Relaxed structures: ZrO2

Hydrostatic pressure was applied to ZrO2. The atoms and the lattice relaxed at each pressure.

ZrO2 (Fm-3m), at 4 GPa, relaxed in PBEsol (GPAW):
{"group": "Fm-3m", "cell": {"a": 5.028}, "sites": [["O", "8c", 0.25, 0.25, 0.25], ["Zr", "4a", 0, 0, 0]]}

ZrO2 (Fm-3m), at 8 GPa, relaxed in PBEsol (GPAW):
{"group": "Fm-3m", "cell": {"a": 5.004}, "sites": [["O", "8c", 0.25, 0.25, 0.25], ["Zr", "4a", 0, 0, 0]]}

ZrO2 (Fm-3m), at 12 GPa, relaxed in PBEsol (GPAW):
{"group": "Fm-3m", "cell": {"a": 4.982}, "sites": [["O", "8c", 0.25, 0.25, 0.25], ["Zr", "4a", 0, 0, 0]]}

ZrO2 (Fm-3m), at 16 GPa, relaxed in PBEsol (GPAW):
{"group": "Fm-3m", "cell": {"a": 4.96}, "sites": [["O", "8c", 0.25, 0.25, 0.25], ["Zr", "4a", 0, 0, 0]]}
